Tetragonal GdAuSb2 from first principles

This crystal was derived from CeAuSb2 (P4/nmm) by replacing Ce by Gd.

How was it computed?
VASP relaxed the cell in PBEsol, with PBE PAW potentials (Sb, Gd, Au), a 500 eV cutoff, Gaussian smearing of 0.1 eV. A copy was also relaxed with the machine-learned potential MACE-MPA-0.

Computing times, on virtual CPUs of a shared server
Method | k-points | One run
PBEsol (VASP) | 8×8×4 | 5.8 min on 16 CPUs
MACE-MPA-0 | n/a | under 1 s on 1 CPU
One run is the wall time to compute the 8-atom cell from scratch, at fixed geometry with those k-points, plus any analysis of its bands, orbitals and charges, which differs between methods.

The density of states is a broadened average over interpolated bands, and can be 20% or more from the value at the Fermi level itself. PBEsol: Without U the 4f levels lie too near the Fermi level. The spins were started parallel, and another order may lie lower.

What does the calculation predict?
Property | PBEsol | MACE-MPA-0
Formation energy (eV/atom) | −0.733 | −0.678
Spin moment per atom (μB) | 1.72 | n/a
Volume per atom (Å³) | 23.50 | 24.77
Bulk modulus (GPa) | n/a | 71
Density of states at E_F (states/eV per atom) | 0.37 | n/a

It has no band gap in PBEsol, and the states at the Fermi level are mainly Sb p and Gd f.

What is known of its stability?
At 0 K, MACE-MPA-0 finds no imaginary vibration in a supercell of 32 atoms.

Where are the atoms?
The crystal is tetragonal (P4/nmm). Its primitive cell in POSCAR format:
GdAuSb2
1.0
4.3628 0 0
0 4.3628 0
0 0 9.877
Sb Gd Au
4 2 2
Direct
0.5 0.5 0
0 0 0
0 0.5 0.3142
0.5 0 0.6858
0 0.5 0.7524
0.5 0 0.2476
0.5 0.5 0.5
0 0 0.5